Relaxed structures: Si

In pure Si, one Si atom in 60 (site 1 of 3) was replaced by S or Bi. All runs used one cell of 60 atoms, in which the atoms and the lattice relaxed.

Si (Cmcm), relaxed in r2SCAN+rVV10 (our DFT code):
{"group": "Cmcm", "cell": {"a": 3.821, "b": 10.714, "c": 12.656}, "sites": [["Si", "8f", 0, 0.0287, 0.0907], ["Si", "8f", 0, 0.2427, 0.0551], ["Si", "8f", 0, 0.4285, 0.1573]]}

S substituting for Si (site 1 of 3) in Si (Cmcm), 1 in 60, relaxed in r2SCAN (our DFT code):
60
Lattice="0 -10.712 -0.0106 -9.6332 -5.356 -0.0053 0 -0.0127 -12.6257" pbc="T T T"
Si -7.707 -8.042 -12.065
Si -5.746 -13.501 -11.928
Si -3.844 -8.111 -11.943
Si -0.034 -8.145 -11.923
Si -1.936 -2.755 -11.938
Si -3.822 -10.409 -11.505
Si -0.002 -10.436 -11.485
S -7.707 -10.342 -11.47
Si -5.778 -5.08 -11.48
Si -1.958 -5.053 -11.5
Si -5.623 -11.568 -10.637
Si -1.927 -11.487 -10.646
Si -0.157 -6.212 -10.632
Si -7.707 -6.133 -10.648
Si -3.853 -6.131 -10.641
Si -5.771 -11.485 -8.318
Si -1.932 -11.478 -8.3
Si -7.707 -6.134 -8.297
Si -3.848 -6.122 -8.295
Si -0.009 -6.129 -8.313
Si -7.707 -10.41 -7.497
Si -3.859 -10.409 -7.468
Si 0.001 -10.418 -7.475
Si -5.781 -5.062 -7.469
Si -1.921 -5.053 -7.463
Si -9.632 -13.48 -7.029
Si -5.781 -13.48 -7.029
Si -7.707 -8.124 -7.002
Si -3.857 -8.118 -7.004
Si -1.923 -2.762 -6.998
Si -7.707 -13.327 -5.65
Si -9.629 -7.969 -5.615
Si -5.784 -7.969 -5.615
Si -1.923 -7.965 -5.636
Si -3.857 -2.609 -5.63
Si -7.707 -11.036 -5.195
Si -3.861 -11.029 -5.17
Si -9.63 -5.672 -5.171
Si -5.784 -5.672 -5.171
Si -1.919 -5.673 -5.165
Si -1.927 -9.963 -4.351
Si -9.619 -9.974 -4.329
Si -5.795 -9.974 -4.329
Si -7.707 -4.598 -4.339
Si -3.853 -4.607 -4.346
Si -5.777 -9.953 -1.97
Si -1.929 -9.94 -2.007
Si -7.707 -4.559 -1.991
Si -3.851 -4.584 -2.001
Si -0.003 -4.597 -1.965
Si -3.842 -11.016 -1.163
Si -1.938 -5.66 -1.158
Si -5.781 -5.639 -1.157
Si 0.001 -0.283 -1.152
Si -7.707 -10.992 -1.076
Si -1.927 -7.952 -0.71
Si -5.754 -7.94 -0.729
Si -3.853 -2.596 -0.705
Si -0.026 -2.584 -0.724
Si -7.707 -13.311 -0.626

S substituting for Si (site 1 of 3) in Si (Cmcm), 1 in 60, relaxed in PBEsol (our DFT code):
60
Lattice="0 -10.6917 -0.0145 -9.6122 -5.3459 -0.0073 0 -0.0173 -12.5865" pbc="T T T"
Si -7.69 -8.028 -12.026
Si -5.732 -13.481 -11.898
Si -3.831 -8.095 -11.91
Si -0.035 -8.135 -11.891
Si -1.936 -2.749 -11.903
Si -3.822 -10.389 -11.477
Si -1.945 -5.043 -11.469
Si -0.008 -10.422 -11.449
S -7.69 -10.345 -11.423
Si -5.76 -5.077 -11.442
Si -5.642 -11.533 -10.624
Si -1.934 -11.47 -10.615
Si -0.125 -6.187 -10.616
Si -7.69 -6.124 -10.617
Si -3.834 -6.124 -10.608
Si -5.763 -11.462 -8.299
Si -1.93 -11.459 -8.274
Si -7.69 -6.125 -8.272
Si -3.837 -6.113 -8.267
Si -0.004 -6.116 -8.292
Si -7.69 -10.389 -7.475
Si 0 -10.399 -7.458
Si -5.768 -5.054 -7.45
Si -3.854 -10.391 -7.45
Si -1.913 -5.045 -7.443
Si -9.611 -13.453 -7.016
Si -5.768 -13.453 -7.016
Si -7.69 -8.107 -6.979
Si -3.849 -8.103 -6.982
Si -1.918 -2.757 -6.974
Si -7.69 -13.308 -5.642
Si -9.608 -7.96 -5.598
Si -5.771 -7.96 -5.598
Si -1.917 -7.955 -5.623
Si -3.851 -2.609 -5.615
Si -7.69 -11.02 -5.183
Si -3.856 -11.011 -5.156
Si -9.609 -5.665 -5.156
Si -5.771 -5.665 -5.156
Si -1.912 -5.666 -5.148
Si -9.595 -9.959 -4.316
Si -5.785 -9.959 -4.316
Si -1.922 -9.947 -4.345
Si -7.69 -4.592 -4.33
Si -3.845 -4.601 -4.337
Si -5.767 -9.936 -1.962
Si -1.924 -9.921 -2.004
Si -7.69 -4.553 -1.987
Si -3.844 -4.576 -1.997
Si -0.001 -4.59 -1.955
Si -3.832 -10.995 -1.168
Si -9.61 -5.63 -1.154
Si -5.77 -5.63 -1.154
Si -1.935 -5.649 -1.16
Si -7.69 -10.979 -1.072
Si -5.74 -7.929 -0.726
Si -1.922 -7.938 -0.714
Si -3.846 -2.592 -0.707
Si -0.027 -2.583 -0.719
Si -7.69 -13.297 -0.628

S substituting for Si (site 1 of 3) in Si (Cmcm), 1 in 60, relaxed in r2SCAN+rVV10 (our DFT code):
60
Lattice="0 -10.7048 -0.0148 -9.609 -5.3524 -0.0074 0 -0.0177 -12.5934" pbc="T T T"
Si -7.687 -8.043 -12.032
Si -5.733 -13.498 -11.9
Si -3.834 -8.11 -11.913
Si -0.033 -8.145 -11.893
Si -1.931 -2.758 -11.906
Si -3.816 -10.404 -11.478
Si -0.002 -10.434 -11.457
Si -1.949 -5.052 -11.471
S -7.687 -10.341 -11.437
Si -5.764 -5.082 -11.449
Si -5.614 -11.566 -10.615
Si -1.924 -11.484 -10.623
Si -0.151 -6.213 -10.608
Si -7.687 -6.135 -10.621
Si -3.841 -6.132 -10.616
Si -5.759 -11.479 -8.303
Si -1.928 -11.473 -8.284
Si -7.687 -6.133 -8.278
Si -3.838 -6.121 -8.277
Si -0.007 -6.127 -8.295
Si -7.687 -10.401 -7.485
Si -3.85 -10.403 -7.456
Si 0.001 -10.411 -7.463
Si -5.766 -5.059 -7.456
Si -1.915 -5.05 -7.449
Si -9.607 -13.472 -7.02
Si -5.767 -13.472 -7.02
Si -7.687 -8.12 -6.988
Si -3.847 -8.114 -6.992
Si -1.918 -2.762 -6.984
Si -7.687 -13.32 -5.639
Si -9.606 -7.966 -5.6
Si -5.769 -7.966 -5.6
Si -1.917 -7.962 -5.623
Si -3.848 -2.61 -5.615
Si -7.687 -11.032 -5.184
Si -3.852 -11.026 -5.159
Si -9.606 -5.672 -5.158
Si -5.769 -5.672 -5.158
Si -1.913 -5.673 -5.152
Si -9.594 -9.97 -4.32
Si -5.781 -9.97 -4.32
Si -1.922 -9.957 -4.344
Si -7.687 -4.597 -4.329
Si -3.843 -4.605 -4.336
Si -5.763 -9.946 -1.968
Si -1.924 -9.933 -2.006
Si -7.687 -4.556 -1.989
Si -3.841 -4.581 -1.999
Si -0.003 -4.594 -1.961
Si -3.832 -11.01 -1.166
Si -1.933 -5.658 -1.159
Si -9.608 -5.637 -1.158
Si -5.766 -5.637 -1.158
Si -7.687 -10.987 -1.077
Si -5.739 -7.935 -0.733
Si -1.921 -7.947 -0.714
Si -3.844 -2.594 -0.707
Si -0.027 -2.582 -0.726
Si -7.687 -13.303 -0.634

S substituting for Si (site 1 of 3) in Si (Cmcm), 1 in 60, relaxed in HSE06 (our DFT code):
60
Lattice="0 -10.687 -0.019 -9.6291 -5.3435 -0.0095 0 -0.0226 -12.6213" pbc="T T T"
Si -7.703 -8.053 -12.053
Si -5.744 -13.479 -11.931
Si -3.84 -8.103 -11.946
Si -0.033 -8.136 -11.922
Si -1.938 -2.76 -11.937
Si -9.621 -15.771 -11.494
Si -3.798 -10.396 -11.514
S -7.703 -10.324 -11.464
Si -5.786 -5.084 -11.475
Si -1.979 -5.052 -11.504
Si -5.594 -11.543 -10.66
Si -1.912 -11.473 -10.657
Si -0.183 -6.199 -10.651
Si -7.703 -6.139 -10.647
Si -3.865 -6.13 -10.648
Si -5.768 -11.46 -8.343
Si -1.931 -11.456 -8.314
Si -7.703 -6.126 -8.302
Si -3.847 -6.113 -8.304
Si -0.01 -6.116 -8.333
Si -7.703 -10.393 -7.51
Si -3.859 -10.391 -7.478
Si 0 -10.396 -7.484
Si -5.778 -5.053 -7.475
Si -1.918 -5.048 -7.468
Si -5.778 -13.448 -7.045
Si -7.703 -8.112 -7.006
Si -3.857 -8.103 -7.01
Si 0.001 -8.104 -7.035
Si -1.92 -2.76 -7.001
Si -7.703 -13.299 -5.667
Si -9.625 -7.955 -5.62
Si -5.781 -7.955 -5.62
Si -1.922 -7.95 -5.646
Si -3.856 -2.607 -5.636
Si -7.703 -11.012 -5.207
Si -3.859 -11.007 -5.181
Si -9.626 -5.661 -5.177
Si -5.781 -5.661 -5.177
Si -1.918 -5.663 -5.171
Si -1.925 -9.94 -4.355
Si -9.613 -9.954 -4.327
Si -5.793 -9.954 -4.327
Si -7.703 -4.586 -4.338
Si -3.853 -4.597 -4.346
Si -5.777 -9.93 -1.963
Si -1.922 -9.919 -2.008
Si -3.855 -4.575 -1.999
Si 0 -4.586 -1.954
Si -7.703 -4.544 -1.987
Si -3.838 -10.993 -1.17
Si -9.625 -5.628 -1.156
Si -5.782 -5.628 -1.156
Si -1.939 -5.649 -1.16
Si -7.703 -10.966 -1.059
Si -5.752 -7.922 -0.723
Si -1.92 -7.935 -0.709
Si -3.857 -2.592 -0.7
Si -0.026 -2.579 -0.714
Si -7.703 -13.284 -0.62

S substituting for Si (site 1 of 3) in Si (Cmcm), 1 in 60, relaxed in LDA (CP2K):
60
Lattice="0 -10.6234 -0.0156 -9.523 -5.3117 -0.0078 0 -0.0186 -12.4792" pbc="T T T"
Si -7.618 -7.978 -11.913
Si -5.68 -13.396 -11.797
Si -0.033 -8.085 -11.789
Si -3.797 -8.048 -11.806
Si -1.916 -2.736 -11.798
Si -0.01 -10.353 -11.353
Si -3.791 -10.323 -11.378
Si -1.923 -5.011 -11.37
S -7.618 -10.289 -11.328
Si -5.704 -5.041 -11.345
Si -5.594 -11.463 -10.531
Si -1.917 -11.399 -10.527
Si -0.119 -6.151 -10.523
Si -7.618 -6.081 -10.527
Si -3.797 -6.087 -10.519
Si -5.711 -11.387 -8.226
Si -1.912 -11.385 -8.205
Si -7.618 -6.083 -8.202
Si -3.802 -6.073 -8.198
Si -0.002 -6.075 -8.219
Si -7.618 -10.317 -7.414
Si -3.817 -10.32 -7.389
Si 0 -10.329 -7.396
Si -5.714 -5.017 -7.389
Si -1.896 -5.008 -7.382
Si -9.522 -13.368 -6.96
Si -5.715 -13.368 -6.96
Si -7.618 -8.054 -6.925
Si -3.813 -8.051 -6.927
Si -1.901 -2.739 -6.919
Si -7.618 -13.221 -5.59
Si -1.899 -7.903 -5.571
Si -3.814 -2.591 -5.563
Si -9.519 -7.906 -5.548
Si -5.718 -7.906 -5.548
Si -7.618 -10.951 -5.137
Si -3.82 -10.944 -5.112
Si -9.52 -5.631 -5.112
Si -5.717 -5.631 -5.112
Si -1.894 -5.632 -5.104
Si -9.506 -9.894 -4.282
Si -5.73 -9.894 -4.282
Si -1.905 -9.883 -4.308
Si -7.618 -4.564 -4.293
Si -3.809 -4.572 -4.3
Si -1.906 -9.859 -1.988
Si -7.618 -4.53 -1.971
Si -3.808 -4.548 -1.98
Si -5.712 -9.873 -1.948
Si -0.002 -4.562 -1.94
Si -3.797 -10.928 -1.159
Si -1.917 -5.617 -1.152
Si -7.618 -10.919 -1.079
Si -9.522 -5.6 -1.147
Si -5.715 -5.6 -1.147
Si -5.69 -7.88 -0.722
Si -1.905 -7.887 -0.713
Si -3.809 -2.576 -0.705
Si -0.023 -2.569 -0.714
Si -7.618 -13.214 -0.632

Bi substituting for Si (site 1 of 3) in Si (Cmcm), 1 in 60, relaxed in r2SCAN (our DFT code):
60
Lattice="0 -10.7505 0.0371 -9.6571 -5.3752 0.0186 0 0.0442 -12.6809" pbc="T T T"
Si -7.726 -7.812 -12.122
Si -5.749 -13.476 -11.973
Si -3.866 -8.077 -11.963
Si -0.045 -8.101 -11.992
Si -1.928 -2.702 -11.982
Si -3.795 -10.38 -11.507
Si -0.01 -10.376 -11.51
Si -5.784 -5 -11.528
Si -1.999 -5.005 -11.525
Bi -7.726 -10.292 -11.262
Si -3.893 -6.084 -10.662
Si -7.726 -5.978 -10.667
Si -5.532 -11.617 -10.557
Si -1.901 -11.459 -10.643
Si -0.262 -6.242 -10.575
Si -1.928 -11.503 -8.285
Si -0.037 -6.16 -8.251
Si -7.726 -6.126 -8.31
Si -3.867 -6.128 -8.304
Si -5.757 -11.535 -8.232
Si -7.726 -10.45 -7.483
Si -5.796 -5.069 -7.463
Si -9.655 -15.819 -7.425
Si -3.844 -10.436 -7.428
Si -1.951 -5.061 -7.446
Si -5.786 -13.528 -6.952
Si -0.008 -8.153 -6.971
Si -7.726 -8.144 -7.025
Si -3.861 -8.132 -7.005
Si -1.933 -2.757 -7.024
Si -7.726 -13.358 -5.588
Si -9.653 -7.98 -5.633
Si -5.798 -7.98 -5.633
Si -1.941 -7.982 -5.606
Si -3.853 -2.607 -5.625
Si -7.726 -11.053 -5.169
Si -9.653 -5.682 -5.164
Si -5.799 -5.682 -5.164
Si -1.938 -5.681 -5.157
Si -3.856 -11.057 -5.138
Si 0 -4.606 -4.353
Si -5.795 -9.982 -4.335
Si -1.93 -9.986 -4.321
Si -7.726 -4.606 -4.328
Si -3.864 -4.61 -4.339
Si -5.79 -9.983 -1.977
Si -1.944 -9.964 -1.975
Si -7.726 -4.6 -1.973
Si -3.85 -4.589 -1.993
Si -0.004 -4.608 -1.996
Si -7.726 -11.067 -1.184
Si -5.776 -5.65 -1.151
Si -0.019 -0.275 -1.17
Si -3.857 -11.042 -1.123
Si -1.937 -5.667 -1.141
Si -1.953 -7.964 -0.694
Si -5.756 -7.95 -0.727
Si -3.841 -2.589 -0.712
Si -0.039 -2.574 -0.745
Si -7.726 -13.344 -0.626

Bi substituting for Si (site 1 of 3) in Si (Cmcm), 1 in 60, relaxed in PBEsol (our DFT code):
60
Lattice="0 -10.7269 0.0354 -9.6401 -5.3635 0.0177 0 0.0423 -12.6437" pbc="T T T"
Si -7.712 -7.787 -12.096
Si -0.044 -8.084 -11.962
Si -5.74 -13.448 -11.944
Si -3.857 -8.057 -11.928
Si -1.927 -2.693 -11.946
Si -3.786 -10.356 -11.479
Si -0.01 -10.357 -11.477
Si -5.774 -4.994 -11.494
Si -1.998 -4.992 -11.497
Bi -7.712 -10.267 -11.219
Si -1.9 -11.435 -10.612
Si -3.884 -6.072 -10.63
Si -7.712 -5.965 -10.631
Si -5.516 -11.594 -10.529
Si -0.268 -6.23 -10.546
Si -1.926 -11.479 -8.26
Si -7.712 -6.114 -8.282
Si -3.858 -6.115 -8.278
Si -5.747 -11.509 -8.207
Si -0.037 -6.146 -8.225
Si -7.712 -10.425 -7.472
Si -9.639 -15.786 -7.407
Si -3.837 -10.412 -7.406
Si -5.785 -5.059 -7.442
Si -1.947 -5.048 -7.424
Si -7.712 -8.125 -7.004
Si -3.854 -8.112 -6.984
Si -0.009 -8.134 -6.95
Si -1.93 -2.748 -7.002
Si -5.776 -13.498 -6.933
Si -7.712 -13.333 -5.575
Si -9.636 -7.966 -5.618
Si -5.788 -7.966 -5.618
Si -1.938 -7.968 -5.591
Si -3.846 -2.605 -5.608
Si -7.712 -11.029 -5.161
Si -3.85 -11.035 -5.121
Si -9.634 -5.672 -5.148
Si -5.79 -5.672 -5.148
Si -1.934 -5.672 -5.139
Si -9.638 -9.962 -4.326
Si -5.786 -9.962 -4.326
Si -1.926 -9.966 -4.312
Si -7.712 -4.596 -4.316
Si -3.858 -4.602 -4.329
Si -5.782 -9.963 -1.973
Si -1.941 -9.942 -1.97
Si -7.712 -4.592 -1.965
Si -3.843 -4.579 -1.988
Si -0.002 -4.6 -1.991
Si -7.712 -11.041 -1.174
Si -0.019 -0.277 -1.167
Si -3.851 -11.018 -1.126
Si -1.933 -5.655 -1.143
Si -5.765 -5.64 -1.15
Si -5.74 -7.938 -0.727
Si -1.951 -7.948 -0.694
Si -3.833 -2.585 -0.712
Si -0.044 -2.574 -0.745
Si -7.712 -13.318 -0.625

Bi substituting for Si (site 1 of 3) in Si (Cmcm), 1 in 60, relaxed in r2SCAN+rVV10 (our DFT code):
60
Lattice="0 -10.7414 0.0379 -9.6359 -5.3707 0.019 0 0.0453 -12.6482" pbc="T T T"
Si -7.709 -7.803 -12.092
Si -0.044 -8.092 -11.96
Si -5.738 -13.463 -11.941
Si -3.858 -8.068 -11.929
Si -1.923 -2.697 -11.947
Si -3.788 -10.367 -11.474
Si -0.011 -10.363 -11.477
Si -5.771 -4.992 -11.495
Si -1.993 -4.996 -11.493
Bi -7.709 -10.277 -11.226
Si -1.898 -11.447 -10.613
Si -3.884 -6.077 -10.632
Si -7.709 -5.972 -10.638
Si -5.521 -11.606 -10.528
Si -0.26 -6.235 -10.547
Si -1.924 -11.494 -8.263
Si -7.709 -6.123 -8.289
Si -3.858 -6.124 -8.282
Si -5.746 -11.526 -8.21
Si -0.035 -6.155 -8.229
Si -7.709 -10.44 -7.465
Si -9.634 -15.806 -7.407
Si -3.836 -10.426 -7.409
Si -5.784 -5.064 -7.445
Si -1.946 -5.056 -7.428
Si -7.709 -8.138 -7.009
Si -3.853 -8.126 -6.989
Si -0.008 -8.147 -6.955
Si -1.929 -2.755 -7.008
Si -5.774 -13.517 -6.936
Si -7.709 -13.348 -5.57
Si -9.632 -7.974 -5.615
Si -5.786 -7.974 -5.615
Si -1.937 -7.976 -5.588
Si -3.845 -2.605 -5.607
Si -7.709 -11.045 -5.152
Si -3.848 -11.05 -5.121
Si -9.631 -5.68 -5.148
Si -5.786 -5.68 -5.148
Si -1.934 -5.679 -5.14
Si -5.782 -9.973 -4.322
Si -1.926 -9.978 -4.309
Si -7.709 -4.602 -4.316
Si -3.856 -4.607 -4.328
Si 0.001 -4.603 -4.341
Si -5.778 -9.974 -1.971
Si -1.94 -9.954 -1.97
Si -7.709 -4.595 -1.968
Si -3.841 -4.584 -1.989
Si -0.004 -4.603 -1.99
Si -7.709 -11.057 -1.18
Si -5.762 -5.646 -1.15
Si -0.019 -0.275 -1.169
Si -3.849 -11.033 -1.121
Si -1.933 -5.662 -1.14
Si -1.95 -7.956 -0.694
Si -5.742 -7.942 -0.729
Si -3.832 -2.585 -0.713
Si -0.04 -2.572 -0.748
Si -7.709 -13.331 -0.627

Bi substituting for Si (site 1 of 3) in Si (Cmcm), 1 in 60, relaxed in HSE06 (our DFT code):
60
Lattice="0 -10.7172 0.0299 -9.6654 -5.3586 0.0149 0 0.0356 -12.6697" pbc="T T T"
Si -7.732 -7.806 -12.106
Si -5.754 -13.444 -11.974
Si -3.867 -8.062 -11.962
Si -0.045 -8.086 -11.989
Si -1.932 -2.704 -11.977
Si -3.794 -10.36 -11.507
Si -0.01 -10.358 -11.507
Si -5.789 -4.999 -11.522
Si -2.005 -5.002 -11.522
Bi -7.732 -10.288 -11.266
Si -3.897 -6.079 -10.661
Si -7.732 -5.968 -10.664
Si -5.528 -11.588 -10.562
Si -1.902 -11.438 -10.646
Si -0.271 -6.229 -10.577
Si -1.93 -11.471 -8.29
Si -7.732 -6.107 -8.311
Si -3.87 -6.112 -8.305
Si -0.04 -6.142 -8.255
Si -5.759 -11.5 -8.24
Si -7.732 -10.421 -7.493
Si -5.801 -5.056 -7.461
Si -9.664 -15.774 -7.432
Si -3.847 -10.407 -7.429
Si -1.953 -5.049 -7.444
Si -5.791 -13.486 -6.956
Si -7.732 -8.119 -7.025
Si -3.864 -8.108 -7.003
Si -0.008 -8.127 -6.971
Si -1.935 -2.749 -7.017
Si -7.732 -13.32 -5.597
Si -9.659 -7.958 -5.636
Si -5.805 -7.958 -5.636
Si -1.942 -7.959 -5.61
Si -3.858 -2.6 -5.625
Si -7.732 -11.017 -5.179
Si -9.66 -5.663 -5.165
Si -5.805 -5.663 -5.165
Si -1.94 -5.663 -5.157
Si -3.86 -11.022 -5.142
Si -9.664 -9.951 -4.334
Si -5.801 -9.951 -4.334
Si -1.931 -9.955 -4.321
Si -7.732 -4.592 -4.322
Si -3.869 -4.596 -4.336
Si -5.797 -9.951 -1.974
Si -1.944 -9.933 -1.974
Si -7.732 -4.588 -1.965
Si -3.855 -4.574 -1.989
Si -0.002 -4.593 -1.989
Si -7.732 -11.036 -1.186
Si -5.781 -5.637 -1.151
Si -0.018 -0.278 -1.166
Si -3.86 -11.007 -1.13
Si -1.939 -5.648 -1.145
Si -5.766 -7.932 -0.716
Si -1.954 -7.94 -0.693
Si -3.845 -2.582 -0.708
Si -0.033 -2.574 -0.731
Si -7.732 -13.311 -0.623

Bi substituting for Si (site 1 of 3) in Si (Cmcm), 1 in 60, relaxed in LDA (CP2K):
60
Lattice="0 -10.6563 0.0354 -9.553 -5.3281 0.0177 0 0.0423 -12.538" pbc="T T T"
Si -7.642 -7.742 -11.99
Si -0.043 -8.03 -11.858
Si -5.689 -13.358 -11.84
Si -3.823 -8.004 -11.826
Si -1.909 -2.676 -11.843
Si -3.755 -10.284 -11.379
Si -0.011 -10.283 -11.378
Si -5.721 -4.955 -11.396
Si -1.977 -4.956 -11.397
Bi -7.642 -10.198 -11.135
Si -1.883 -11.359 -10.524
Si -0.257 -6.183 -10.458
Si -3.849 -6.03 -10.541
Si -7.642 -5.927 -10.544
Si -5.475 -11.511 -10.44
Si -1.908 -11.403 -8.191
Si -7.642 -6.074 -8.214
Si -3.824 -6.075 -8.209
Si -0.035 -6.104 -8.155
Si -5.696 -11.432 -8.138
Si -7.642 -10.355 -7.406
Si -5.733 -5.023 -7.381
Si -1.93 -5.013 -7.363
Si -9.551 -15.679 -7.345
Si -3.802 -10.341 -7.345
Si -5.724 -13.41 -6.879
Si -7.642 -8.072 -6.949
Si -3.819 -8.06 -6.929
Si -0.008 -8.082 -6.896
Si -1.913 -2.732 -6.947
Si -9.549 -7.914 -5.567
Si -5.736 -7.914 -5.567
Si -3.812 -2.587 -5.558
Si -7.642 -13.245 -5.524
Si -1.92 -7.915 -5.54
Si -7.642 -10.961 -5.112
Si -3.815 -10.966 -5.077
Si -9.548 -5.638 -5.103
Si -5.737 -5.638 -5.103
Si -1.917 -5.638 -5.095
Si -9.552 -9.897 -4.288
Si -5.733 -9.897 -4.288
Si -1.908 -9.901 -4.274
Si -7.642 -4.568 -4.28
Si -3.823 -4.573 -4.292
Si -5.728 -9.897 -1.956
Si -1.923 -9.877 -1.953
Si -0.004 -4.569 -1.974
Si -3.809 -4.549 -1.971
Si -7.642 -4.562 -1.95
Si -7.642 -10.973 -1.171
Si -0.019 -0.276 -1.158
Si -3.816 -10.948 -1.115
Si -5.713 -5.604 -1.14
Si -1.916 -5.62 -1.133
Si -5.689 -7.883 -0.725
Si -1.933 -7.895 -0.691
Si -3.799 -2.567 -0.709
Si -0.043 -2.555 -0.742
Si -7.642 -13.23 -0.624
